Relaxed structures from a DFT study of Cu on Ga's site in Ga2O3 (R-3c)

They can include metastable forms and reference structures, such as a clean host or a free molecule. Learned potentials proposed many of the starting structures, and made any amorphous part.

A periodic cell (CuGa31O48, charge -2), relaxed in r2SCAN:
80
Lattice="-4.9855 -8.6352 0 -9.971 0 0 -4.9855 -2.8784 -8.9624" pbc="T T T"
Ga -14.955 -8.635 -8.656
Ga -9.966 -8.629 -8.653
Ga -12.453 -4.326 -8.652
Ga -7.486 -4.322 -8.653
O -8.877 -9.934 -7.875
O -14.127 -4.611 -7.873
O -6.906 -2.725 -7.874
O -14.015 -10.053 -7.829
O -11.701 -8.752 -7.841
O -16.653 -8.739 -7.831
O -14.197 -7.11 -7.828
O -9.198 -7.048 -7.836
O -11.47 -5.783 -7.837
O -6.505 -5.76 -7.84
O -9.237 -4.444 -7.836
O -11.697 -2.757 -7.842
Cu -4.997 -2.876 -7.588
Ga -12.479 -7.207 -7.003
Ga -7.457 -7.207 -7.004
Ga -9.97 -2.859 -7.005
Ga -17.52 -10.118 -6.43
Ga -12.386 -10.117 -6.429
Ga -9.968 -5.759 -6.429
Ga -14.951 -5.669 -6.428
O -15.731 -10.204 -5.592
O -13.208 -8.53 -5.59
O -8.221 -8.497 -5.583
O -15.92 -7.178 -5.591
O -10.949 -7.185 -5.588
O -13.212 -5.905 -5.582
O -8.242 -5.896 -5.59
O -10.715 -4.199 -5.59
O -8.473 -2.875 -5.582
O -10.76 -10.13 -5.512
O -5.788 -4.261 -5.509
O -13.355 -2.884 -5.509
Ga -14.954 -8.637 -4.791
Ga -9.969 -8.628 -4.763
Ga -12.454 -4.322 -4.764
Ga -7.485 -4.324 -4.764
Ga -4.982 -2.88 -4.378
Ga -12.469 -7.201 -4.183
Ga -7.468 -7.203 -4.184
Ga -9.969 -2.869 -4.184
O -6.49 -8.64 -3.354
O -14.201 -7.327 -3.352
O -9.214 -7.316 -3.36
O -11.697 -5.629 -3.36
O -8.995 -4.325 -3.362
O -4.003 -4.304 -3.356
O -6.705 -3.015 -3.356
O -9.212 -1.304 -3.352
O -4.241 -1.318 -3.355
O -11.5 -8.61 -3.313
O -6.735 -5.658 -3.312
O -11.671 -3.005 -3.312
Ga -9.968 -5.758 -2.523
Ga -4.971 -5.742 -2.541
Ga -7.467 -1.46 -2.539
Ga -2.511 -1.438 -2.542
Ga -9.985 -8.648 -1.954
Ga -12.462 -4.299 -1.954
Ga -7.459 -4.331 -1.955
Ga -14.955 -8.638 -1.916
O -8.257 -8.766 -1.156
O -13.427 -5.737 -1.156
O -8.222 -2.778 -1.157
O -13.208 -8.77 -1.114
O -10.731 -7.068 -1.121
O -5.745 -7.063 -1.113
O -8.456 -5.765 -1.119
O -5.731 -4.451 -1.107
O -10.72 -4.446 -1.12
O -3.251 -2.746 -1.105
O -10.955 -1.449 -1.113
O -5.967 -1.448 -1.105
Ga -12.466 -7.173 -0.28
Ga -7.497 -7.214 -0.279
Ga -9.943 -2.888 -0.278
Ga -4.983 -2.882 -0.288

A periodic cell (CuGa31O48, atomic moments summing to 1.9 μB), relaxed in r2SCAN:
80
Lattice="-4.9855 -8.6352 0 -9.971 0 0 -4.9855 -2.8784 -8.9624" pbc="T T T"
Ga -14.954 -8.636 -8.672
Ga -9.969 -8.645 -8.66
Ga -12.467 -4.314 -8.661
Ga -7.469 -4.313 -8.659
O -13.973 -10.075 -7.846
O -8.981 -10.079 -7.842
O -16.692 -8.762 -7.849
O -11.706 -8.761 -7.845
O -14.199 -7.063 -7.848
O -9.213 -7.067 -7.843
O -11.482 -5.758 -7.844
O -6.497 -5.76 -7.845
O -14.201 -4.456 -7.839
O -9.211 -4.448 -7.843
O -11.702 -2.749 -7.845
O -6.724 -2.742 -7.844
Ga -12.462 -7.198 -7.019
Ga -7.475 -7.196 -7.02
Ga -9.968 -2.879 -7.019
Cu -4.982 -2.881 -6.968
Ga -17.459 -10.081 -6.439
Ga -12.45 -10.084 -6.44
Ga -9.969 -5.758 -6.43
Ga -14.954 -5.747 -6.436
O -15.718 -10.206 -5.607
O -10.728 -10.202 -5.587
O -13.215 -8.515 -5.606
O -8.227 -8.508 -5.604
O -15.931 -7.192 -5.605
O -10.949 -7.196 -5.601
O -13.22 -5.894 -5.603
O -8.233 -5.889 -5.602
O -10.724 -4.193 -5.601
O -5.74 -4.193 -5.589
O -13.435 -2.877 -5.583
O -8.46 -2.876 -5.604
Ga -14.954 -8.637 -4.785
Ga -9.958 -8.627 -4.778
Ga -12.458 -4.333 -4.777
Ga -7.491 -4.315 -4.778
Ga -12.463 -7.203 -4.187
Ga -7.47 -7.196 -4.187
Ga -9.973 -2.876 -4.188
Ga -4.982 -2.878 -4.186
O -11.479 -8.641 -3.366
O -6.494 -8.636 -3.365
O -14.197 -7.327 -3.363
O -9.209 -7.325 -3.363
O -11.707 -5.631 -3.36
O -6.717 -5.624 -3.366
O -8.99 -4.316 -3.362
O -4.003 -4.321 -3.361
O -11.708 -3.009 -3.364
O -6.72 -3.009 -3.362
O -9.214 -1.309 -3.364
O -4.225 -1.308 -3.361
Ga -9.968 -5.758 -2.54
Ga -4.982 -5.759 -2.537
Ga -7.478 -1.442 -2.537
Ga -2.49 -1.439 -2.535
Ga -14.955 -8.637 -1.944
Ga -9.97 -8.639 -1.944
Ga -12.463 -4.318 -1.943
Ga -7.474 -4.318 -1.943
O -13.217 -8.771 -1.126
O -8.233 -8.767 -1.123
O -10.727 -7.069 -1.124
O -5.738 -7.066 -1.126
O -13.442 -5.759 -1.121
O -8.455 -5.76 -1.124
O -5.738 -4.451 -1.12
O -10.723 -4.448 -1.125
O -8.234 -2.75 -1.123
O -3.246 -2.751 -1.119
O -10.953 -1.44 -1.125
O -5.965 -1.442 -1.121
Ga -12.465 -7.203 -0.301
Ga -7.471 -7.199 -0.301
Ga -9.973 -2.874 -0.303
Ga -4.983 -2.88 -0.298

A periodic cell (CuGa31O48, charge +2), relaxed in r2SCAN:
80
Lattice="-4.9855 -8.6352 0 -9.971 0 0 -4.9855 -2.8784 -8.9624" pbc="T T T"
Ga -14.957 -8.635 -8.677
Ga -9.991 -8.636 -8.659
Ga -12.455 -4.299 -8.66
Ga -7.464 -4.336 -8.661
O -13.951 -10.087 -7.85
O -16.718 -8.769 -7.856
O -14.197 -7.036 -7.853
O -9.041 -10.121 -7.774
O -11.717 -8.774 -7.836
O -9.224 -7.075 -7.833
O -6.48 -5.76 -7.834
O -11.487 -5.745 -7.838
O -14.212 -4.381 -7.769
O -9.198 -4.448 -7.836
O -6.645 -2.771 -7.775
O -11.713 -2.732 -7.833
Ga -12.453 -7.189 -7.014
Ga -7.488 -7.187 -7.012
Ga -9.969 -2.889 -7.016
Cu -4.987 -2.878 -6.846
Ga -17.42 -10.055 -6.431
Ga -12.491 -10.056 -6.43
Ga -14.955 -5.788 -6.427
Ga -9.971 -5.755 -6.422
O -15.706 -10.203 -5.606
O -10.724 -10.23 -5.592
O -13.224 -8.501 -5.602
O -8.228 -8.511 -5.603
O -15.937 -7.2 -5.601
O -10.947 -7.202 -5.597
O -13.224 -5.889 -5.603
O -8.23 -5.881 -5.596
O -10.736 -4.189 -5.599
O -5.716 -4.173 -5.585
O -13.479 -2.861 -5.592
O -8.456 -2.871 -5.606
Ga -14.956 -8.636 -4.759
Ga -9.933 -8.6 -4.755
Ga -12.451 -4.364 -4.755
Ga -7.525 -4.303 -4.755
Ga -12.466 -7.213 -4.182
Ga -7.463 -7.19 -4.182
Ga -9.983 -2.866 -4.185
Ga -4.986 -2.878 -4.066
O -11.467 -8.663 -3.389
O -6.497 -8.631 -3.351
O -6.709 -5.602 -3.384
O -4.005 -4.337 -3.354
O -11.734 -3.009 -3.389
O -6.738 -2.997 -3.352
O -9.221 -1.308 -3.351
O -4.212 -1.301 -3.35
O -14.195 -7.328 -3.349
O -9.196 -7.325 -3.347
O -11.717 -5.643 -3.347
O -8.999 -4.299 -3.348
Ga -9.97 -5.756 -2.545
Ga -4.99 -5.773 -2.523
Ga -7.49 -1.424 -2.522
Ga -2.474 -1.44 -2.524
Ga -14.958 -8.635 -1.938
Ga -9.946 -8.643 -1.927
Ga -12.48 -4.335 -1.928
Ga -7.483 -4.293 -1.929
O -13.218 -8.761 -1.111
O -8.205 -8.765 -1.08
O -10.708 -7.075 -1.123
O -5.746 -7.067 -1.11
O -13.457 -5.782 -1.082
O -8.462 -5.737 -1.126
O -10.74 -4.465 -1.125
O -5.743 -4.447 -1.122
O -3.248 -2.756 -1.122
O -8.251 -2.725 -1.086
O -10.95 -1.444 -1.111
O -5.963 -1.436 -1.12
Ga -12.434 -7.212 -0.32
Ga -7.48 -7.16 -0.323
Ga -10.001 -2.898 -0.325
Ga -4.985 -2.878 -0.288

A periodic cell (CuGa31O48, charge -1, atomic moments summing to 1 μB), relaxed in r2SCAN:
80
Lattice="-4.9855 -8.6352 0 -9.971 0 0 -4.9855 -2.8784 -8.9624" pbc="T T T"
Ga -9.965 -8.653 -8.655
Ga -14.965 -8.623 -8.666
Ga -12.467 -4.319 -8.658
Ga -7.49 -4.307 -8.661
O -8.946 -10.054 -7.861
O -14.181 -4.485 -7.864
O -6.864 -2.718 -7.888
O -14.019 -10.048 -7.841
O -16.686 -8.757 -7.839
O -11.705 -8.753 -7.848
O -14.198 -7.067 -7.84
O -9.211 -7.068 -7.84
O -11.483 -5.766 -7.842
O -6.506 -5.754 -7.847
O -9.234 -4.449 -7.841
O -11.702 -2.757 -7.839
Cu -4.99 -2.881 -7.055
Ga -12.466 -7.203 -7.014
Ga -7.467 -7.2 -7.015
Ga -9.97 -2.867 -7.012
Ga -12.438 -10.102 -6.454
Ga -17.482 -10.105 -6.423
Ga -9.965 -5.758 -6.433
Ga -14.944 -5.721 -6.44
O -15.716 -10.206 -5.596
O -10.722 -10.187 -5.604
O -13.21 -8.522 -5.605
O -8.228 -8.502 -5.602
O -15.922 -7.186 -5.605
O -10.946 -7.194 -5.601
O -13.209 -5.892 -5.595
O -8.229 -5.887 -5.604
O -10.709 -4.2 -5.59
O -5.745 -4.201 -5.591
O -8.462 -2.878 -5.594
O -13.346 -2.866 -5.478
Ga -14.952 -8.638 -4.79
Ga -9.967 -8.641 -4.785
Ga -12.438 -4.328 -4.752
Ga -7.468 -4.315 -4.782
Ga -4.956 -2.88 -4.258
Ga -12.464 -7.203 -4.192
Ga -7.472 -7.198 -4.193
Ga -9.965 -2.875 -4.184
O -11.487 -8.636 -3.361
O -6.493 -8.637 -3.368
O -14.196 -7.326 -3.363
O -9.214 -7.318 -3.374
O -11.701 -5.635 -3.357
O -6.719 -5.635 -3.358
O -8.983 -4.322 -3.363
O -6.701 -3.01 -3.371
O -9.208 -1.307 -3.36
O -4.238 -1.307 -3.359
O -4.002 -4.321 -3.346
O -11.669 -3.012 -3.308
Ga -9.964 -5.759 -2.532
Ga -4.978 -5.755 -2.532
Ga -7.47 -1.453 -2.538
Ga -2.499 -1.439 -2.54
Ga -9.984 -8.64 -1.958
Ga -7.469 -4.327 -1.954
Ga -14.955 -8.637 -1.941
Ga -12.462 -4.312 -1.939
O -8.257 -8.767 -1.159
O -13.213 -8.771 -1.128
O -10.737 -7.07 -1.129
O -5.742 -7.067 -1.127
O -13.436 -5.755 -1.127
O -8.457 -5.764 -1.126
O -5.74 -4.453 -1.117
O -10.72 -4.448 -1.115
O -8.232 -2.764 -1.138
O -3.254 -2.75 -1.112
O -10.957 -1.432 -1.119
O -5.971 -1.445 -1.118
Ga -12.468 -7.199 -0.282
Ga -7.492 -7.216 -0.296
Ga -9.967 -2.865 -0.292
Ga -4.99 -2.884 -0.295

A periodic cell (CuGa31O48, charge +1, atomic moments summing to 0.9 μB), relaxed in r2SCAN:
80
Lattice="-4.9855 -8.6352 0 -9.971 0 0 -4.9855 -2.8784 -8.9624" pbc="T T T"
Ga -14.961 -8.632 -8.684
Ga -9.987 -8.645 -8.666
Ga -12.46 -4.304 -8.668
Ga -7.477 -4.318 -8.664
O -13.984 -10.071 -7.855
O -16.714 -8.775 -7.855
O -14.198 -7.036 -7.86
O -9.023 -10.118 -7.801
O -11.715 -8.762 -7.847
O -9.221 -7.077 -7.842
O -6.488 -5.757 -7.846
O -11.489 -5.748 -7.846
O -14.21 -4.387 -7.798
O -9.215 -4.45 -7.845
O -11.712 -2.742 -7.84
O -6.741 -2.743 -7.837
Ga -12.456 -7.192 -7.021
Ga -7.481 -7.194 -7.023
Ga -9.971 -2.883 -7.019
Cu -4.989 -2.877 -6.901
Ga -12.48 -10.075 -6.46
Ga -17.437 -10.083 -6.421
Ga -14.949 -5.775 -6.439
Ga -9.966 -5.756 -6.433
O -15.706 -10.207 -5.605
O -10.71 -10.23 -5.631
O -13.215 -8.511 -5.614
O -8.224 -8.51 -5.612
O -15.929 -7.198 -5.612
O -10.943 -7.202 -5.608
O -13.218 -5.891 -5.608
O -8.223 -5.881 -5.609
O -10.723 -4.194 -5.6
O -5.716 -4.169 -5.618
O -8.457 -2.872 -5.607
O -13.422 -2.869 -5.545
Ga -14.95 -8.639 -4.777
Ga -9.938 -8.614 -4.777
Ga -12.446 -4.346 -4.763
Ga -7.504 -4.303 -4.774
Ga -12.46 -7.21 -4.194
Ga -7.463 -7.193 -4.194
Ga -9.976 -2.871 -4.186
Ga -4.961 -2.884 -4.128
O -11.468 -8.66 -3.398
O -6.492 -8.633 -3.365
O -14.191 -7.33 -3.362
O -9.2 -7.322 -3.367
O -11.709 -5.642 -3.358
O -6.707 -5.608 -3.393
O -8.988 -4.307 -3.357
O -4.003 -4.34 -3.353
O -11.707 -3.015 -3.358
O -6.717 -3.002 -3.372
O -9.212 -1.309 -3.359
O -4.219 -1.302 -3.366
Ga -9.965 -5.759 -2.547
Ga -4.987 -5.773 -2.53
Ga -7.479 -1.436 -2.537
Ga -2.479 -1.441 -2.534
Ga -14.954 -8.636 -1.947
Ga -9.958 -8.643 -1.949
Ga -12.471 -4.33 -1.938
Ga -7.48 -4.307 -1.942
O -13.214 -8.765 -1.124
O -8.227 -8.771 -1.122
O -10.719 -7.076 -1.135
O -5.744 -7.068 -1.125
O -13.45 -5.778 -1.096
O -8.456 -5.753 -1.131
O -10.733 -4.462 -1.125
O -5.744 -4.449 -1.128
O -3.249 -2.757 -1.123
O -8.247 -2.735 -1.105
O -10.951 -1.436 -1.118
O -5.966 -1.44 -1.13
Ga -12.442 -7.213 -0.314
Ga -7.48 -7.195 -0.313
Ga -9.997 -2.885 -0.324
Ga -4.986 -2.88 -0.3

A periodic cell (CuGa75O114, charge -2), relaxed in r2SCAN:
190
Lattice="7.4783 10.0743 4.4812 12.4638 -1.4392 -4.4812 -4.9855 11.5135 -4.4812" pbc="T T T"
O 8.302 8.331 -7.877
O 5.555 10.235 -7.876
O 8.578 11.659 -7.877
Cu 7.477 10.073 -7.575
Ga 7.477 7.283 -6.427
Ga 5.059 11.473 -6.426
Ga 9.897 11.47 -6.427
O 9.219 4.433 -5.596
O 6.498 5.769 -5.609
O 11.488 5.751 -5.605
O 4.212 7.058 -5.594
O 9.226 7.05 -5.594
O 1.728 8.765 -5.605
O 11.724 8.755 -5.594
O 3.984 10.074 -5.593
O 1.722 11.389 -5.596
O 11.697 11.38 -5.609
O 4.238 13.077 -5.609
O 9.224 13.101 -5.594
O 6.498 14.412 -5.594
O 11.494 14.404 -5.596
O 9.219 15.71 -5.605
O 6.678 8.695 -5.507
O 9.074 10.073 -5.507
O 6.682 11.458 -5.507
Ga 7.476 4.332 -4.79
Ga 12.462 4.32 -4.775
Ga 0.002 8.636 -4.775
Ga 4.979 8.63 -4.763
Ga 9.979 8.633 -4.763
Ga 2.505 12.949 -4.79
Ga 12.453 12.945 -4.79
Ga 7.476 12.962 -4.763
Ga 9.97 17.269 -4.775
Ga 7.478 10.075 -4.379
Ga 12.465 1.45 -4.174
Ga 4.989 5.758 -4.195
Ga 9.966 5.759 -4.192
Ga -2.483 10.07 -4.174
Ga 2.496 10.079 -4.192
Ga 12.461 10.079 -4.195
Ga 4.984 14.389 -4.195
Ga 9.972 14.388 -4.192
Ga 12.454 18.706 -4.174
O 8.402 0.043 -3.355
O 10.729 1.325 -3.366
O 8.232 3.022 -3.365
O 13.226 3.037 -3.364
O 5.964 4.316 -3.368
O 10.946 4.321 -3.361
O 3.248 5.626 -3.363
O 8.228 5.635 -3.362
O 13.22 5.64 -3.363
O 0.766 7.32 -3.363
O 10.732 7.318 -3.357
O -1.491 8.617 -3.364
O 3.463 8.636 -3.357
O 8.464 8.647 -3.35
O 13.446 8.637 -3.363
O 0.761 9.949 -3.361
O 5.748 9.936 -3.35
O -1.725 11.635 -3.366
O 3.258 11.646 -3.362
O 8.222 11.643 -3.35
O 13.222 11.644 -3.368
O 0.993 12.95 -3.365
O 10.948 12.945 -3.362
O -1.672 14.292 -3.354
O 3.248 14.266 -3.367
O 8.239 14.272 -3.357
O 13.21 14.255 -3.365
O 15.705 15.893 -3.355
O 5.74 15.963 -3.363
O 10.727 15.956 -3.361
O 8.448 17.265 -3.363
O 13.431 17.266 -3.366
O 10.699 18.572 -3.364
O 5.715 7.298 -3.314
O 10.765 9.938 -3.314
O 5.954 12.991 -3.314
Ga 7.477 7.222 -2.555
Ga 5.008 11.503 -2.555
Ga 9.95 11.5 -2.555
Ga 4.981 2.885 -2.532
Ga 9.97 2.87 -2.533
Ga 14.966 2.861 -2.538
Ga -2.514 7.197 -2.538
Ga 2.499 7.196 -2.532
Ga 12.461 7.202 -2.532
Ga -0.007 11.521 -2.533
Ga 14.953 11.508 -2.533
Ga 2.5 15.833 -2.532
Ga 7.475 15.827 -2.532
Ga 12.473 15.836 -2.533
Ga 9.982 20.168 -2.538
Ga 2.499 4.328 -1.953
Ga 7.48 4.328 -1.956
Ga 12.467 4.32 -1.951
Ga 0 8.632 -1.951
Ga 4.997 8.644 -1.952
Ga 9.958 8.641 -1.952
Ga 14.944 8.637 -1.954
Ga 2.501 12.947 -1.956
Ga 7.48 12.939 -1.952
Ga 12.454 12.95 -1.957
Ga 4.99 17.26 -1.953
Ga 9.967 17.273 -1.951
Ga 4.978 0.005 -1.945
Ga 17.449 12.945 -1.945
Ga 0.007 17.276 -1.945
O 1.521 2.903 -1.157
O 16.668 8.502 -1.157
O 4.245 18.82 -1.157
O 4.23 1.578 -1.121
O 6.505 2.882 -1.125
O -0.756 4.194 -1.122
O 4.24 4.202 -1.132
O 9.212 4.194 -1.124
O 1.738 5.893 -1.122
O 6.727 5.889 -1.118
O 11.709 5.886 -1.123
O 16.688 5.885 -1.122
O 4.003 7.205 -1.115
O 8.992 7.196 -1.118
O 13.97 7.195 -1.121
O 1.735 8.506 -1.123
O 6.724 8.505 -1.105
O 11.701 8.501 -1.115
O 4.228 10.204 -1.118
O 9.215 10.207 -1.106
O 14.183 10.207 -1.133
O 1.517 11.514 -1.124
O 6.495 11.513 -1.105
O 11.479 11.518 -1.118
O 16.461 11.511 -1.121
O 4.228 12.819 -1.117
O 9.215 12.826 -1.118
O 14.195 12.829 -1.125
O 1.735 14.515 -1.125
O 6.73 14.519 -1.115
O 11.705 14.518 -1.124
O 4.011 15.816 -1.132
O 8.991 15.834 -1.123
O 1.743 17.137 -1.121
O 6.727 17.137 -1.121
O 6.502 20.146 -1.122
Ga 2.494 1.472 -0.279
Ga 4.989 5.767 -0.296
Ga 9.973 5.76 -0.298
Ga 2.494 10.072 -0.298
Ga 7.478 10.075 -0.286
Ga 12.454 10.074 -0.297
Ga 17.421 10.061 -0.28
Ga 4.991 14.385 -0.296
Ga 9.968 14.393 -0.298
Ga 2.519 18.694 -0.279
Ga 5.009 2.887 0.296
Ga 2.494 7.194 0.296
Ga 7.48 7.197 0.292
Ga 12.465 7.2 0.296
Ga 4.984 11.512 0.292
Ga 9.969 11.516 0.292
Ga 14.938 11.532 0.295
Ga 2.487 15.808 0.296
Ga 7.475 15.832 0.296
O 5.758 4.46 1.116
O 3.478 5.757 1.121
O 8.46 5.753 1.111
O 5.741 7.073 1.122
O 10.732 7.068 1.113
O 3.247 8.761 1.113
O 8.229 8.765 1.127
O 13.218 8.77 1.121
O 5.968 10.08 1.127
O 10.947 10.072 1.122
O 3.244 11.386 1.111
O 8.237 11.381 1.127
O 13.202 11.394 1.116
O 5.746 13.081 1.122
O 10.73 13.087 1.111
O 3.475 14.374 1.116
O 8.456 14.397 1.113
O 5.739 15.699 1.121
Ga 4.985 8.645 1.953
Ga 9.964 8.632 1.953
Ga 7.486 12.95 1.953
Ga 7.478 10.075 2.573
O 6.492 8.624 3.363
O 9.228 9.947 3.362
O 6.714 11.654 3.363

A periodic cell (CuGa75O114, atomic moments summing to 1.9 μB), relaxed in r2SCAN:
190
Lattice="7.4783 10.0743 4.4812 12.4638 -1.4392 -4.4812 -4.9855 11.5135 -4.4812" pbc="T T T"
O 8.234 8.499 -7.838
O 5.734 10.21 -7.838
O 8.466 11.516 -7.838
Cu 7.478 10.074 -6.951
Ga 7.482 7.206 -6.437
Ga 4.994 11.506 -6.435
Ga 9.961 11.51 -6.436
O 9.215 4.445 -5.603
O 6.502 5.762 -5.603
O 11.485 5.756 -5.6
O 4.229 7.068 -5.601
O 9.215 7.065 -5.6
O 1.736 8.762 -5.601
O 6.721 8.757 -5.586
O 11.707 8.761 -5.601
O 4.004 10.074 -5.6
O 8.998 10.076 -5.583
O 1.735 11.384 -5.602
O 6.717 11.389 -5.584
O 11.702 11.384 -5.603
O 4.231 13.076 -5.603
O 9.215 13.082 -5.601
O 6.5 14.392 -5.6
O 11.485 14.392 -5.602
O 9.214 15.703 -5.601
Ga 7.479 4.317 -4.779
Ga 12.462 4.312 -4.776
Ga -0.003 8.639 -4.776
Ga 4.974 8.637 -4.773
Ga 9.976 8.623 -4.773
Ga 2.493 12.952 -4.778
Ga 7.486 12.962 -4.772
Ga 12.464 12.952 -4.779
Ga 9.977 17.27 -4.776
Ga 12.462 1.431 -4.184
Ga 4.987 5.758 -4.189
Ga 9.97 5.751 -4.187
Ga -2.499 10.079 -4.184
Ga 2.487 10.077 -4.186
Ga 7.478 10.074 -4.185
Ga 12.462 10.075 -4.189
Ga 4.985 14.39 -4.188
Ga 9.975 14.395 -4.187
Ga 12.471 18.713 -4.183
O 8.46 -0.005 -3.362
O 10.729 1.31 -3.358
O 8.234 3.006 -3.362
O 13.22 3.005 -3.359
O 5.965 4.318 -3.364
O 10.95 4.315 -3.36
O 3.251 5.631 -3.361
O 8.235 5.627 -3.361
O 13.219 5.627 -3.361
O 0.757 7.327 -3.361
O 5.744 7.327 -3.363
O 10.727 7.322 -3.359
O -1.514 8.637 -3.36
O 3.471 8.638 -3.36
O 8.46 8.634 -3.361
O 13.441 8.635 -3.361
O 0.755 9.948 -3.359
O 5.741 9.945 -3.36
O 10.725 9.946 -3.362
O -1.737 11.641 -3.359
O 3.248 11.643 -3.361
O 8.234 11.644 -3.361
O 13.22 11.642 -3.363
O 0.979 12.954 -3.362
O 5.966 12.951 -3.362
O 10.952 12.953 -3.362
O -1.741 14.264 -3.362
O 3.25 14.263 -3.363
O 8.238 14.264 -3.359
O 13.222 14.264 -3.361
O 5.743 15.957 -3.361
O 10.73 15.961 -3.36
O 15.717 15.963 -3.362
O 8.46 17.27 -3.362
O 13.443 17.272 -3.36
O 10.73 18.582 -3.359
Ga 4.986 2.879 -2.535
Ga 9.97 2.876 -2.535
Ga 14.957 2.88 -2.535
Ga -2.491 7.196 -2.535
Ga 2.493 7.196 -2.533
Ga 7.481 7.195 -2.534
Ga 12.464 7.195 -2.533
Ga -0.001 11.516 -2.534
Ga 4.984 11.512 -2.534
Ga 9.971 11.516 -2.535
Ga 14.956 11.513 -2.535
Ga 2.493 15.831 -2.535
Ga 7.479 15.832 -2.533
Ga 12.466 15.832 -2.535
Ga 9.97 20.149 -2.534
Ga 4.985 0 -1.945
Ga 2.494 4.318 -1.946
Ga 7.478 4.316 -1.949
Ga 12.463 4.317 -1.947
Ga 0.001 8.634 -1.947
Ga 4.987 8.634 -1.944
Ga 9.971 8.635 -1.944
Ga 14.955 8.635 -1.947
Ga 2.492 12.952 -1.949
Ga 7.478 12.951 -1.944
Ga 12.464 12.952 -1.949
Ga 17.449 12.951 -1.945
Ga 0.001 17.27 -1.945
Ga 4.986 17.268 -1.946
Ga 9.971 17.269 -1.947
O 4.227 1.567 -1.122
O 1.515 2.877 -1.121
O 6.498 2.878 -1.12
O -0.757 4.186 -1.121
O 4.23 4.189 -1.121
O 9.214 4.187 -1.121
O 1.735 5.885 -1.12
O 6.721 5.884 -1.122
O 11.708 5.884 -1.119
O 16.696 5.885 -1.121
O 4.005 7.195 -1.12
O 8.993 7.194 -1.119
O 13.977 7.194 -1.119
O 1.736 8.506 -1.119
O 6.724 8.505 -1.121
O 11.707 8.505 -1.12
O 16.692 8.507 -1.121
O 4.228 10.201 -1.12
O 9.214 10.204 -1.122
O 14.199 10.202 -1.121
O 1.512 11.513 -1.121
O 6.497 11.511 -1.121
O 11.485 11.512 -1.122
O 16.47 11.511 -1.121
O 4.229 12.824 -1.122
O 9.214 12.825 -1.12
O 14.2 12.823 -1.121
O 1.737 14.52 -1.121
O 6.723 14.52 -1.12
O 11.708 14.52 -1.122
O 4.006 15.829 -1.12
O 8.992 15.831 -1.119
O 1.738 17.143 -1.121
O 6.723 17.142 -1.12
O 4.228 18.836 -1.122
O 6.497 20.15 -1.12
Ga 2.49 1.434 -0.297
Ga 4.985 5.755 -0.294
Ga 9.972 5.755 -0.293
Ga 2.492 10.074 -0.293
Ga 7.479 10.074 -0.293
Ga 12.465 10.073 -0.295
Ga 17.455 10.073 -0.297
Ga 4.986 14.392 -0.294
Ga 9.972 14.392 -0.293
Ga 2.491 18.714 -0.296
Ga 4.981 2.877 0.294
Ga 2.491 7.195 0.296
Ga 7.478 7.195 0.295
Ga 12.464 7.195 0.296
Ga 4.984 11.514 0.295
Ga 9.972 11.514 0.295
Ga 14.959 11.51 0.294
Ga 2.494 15.835 0.294
Ga 7.478 15.833 0.296
O 5.742 4.445 1.12
O 3.473 5.757 1.12
O 8.459 5.756 1.12
O 5.742 7.067 1.12
O 10.728 7.068 1.122
O 3.25 8.763 1.122
O 8.234 8.763 1.12
O 13.22 8.764 1.121
O 5.965 10.075 1.119
O 10.952 10.074 1.119
O 3.248 11.385 1.12
O 8.236 11.385 1.12
O 13.222 11.385 1.12
O 5.742 13.082 1.119
O 10.728 13.082 1.12
O 3.472 14.393 1.12
O 8.458 14.392 1.121
O 5.743 15.702 1.121
Ga 4.988 8.636 1.949
Ga 9.97 8.637 1.948
Ga 7.477 12.95 1.949
Ga 7.479 10.074 2.537
O 6.499 8.636 3.36
O 9.214 9.944 3.359
O 6.723 11.641 3.359
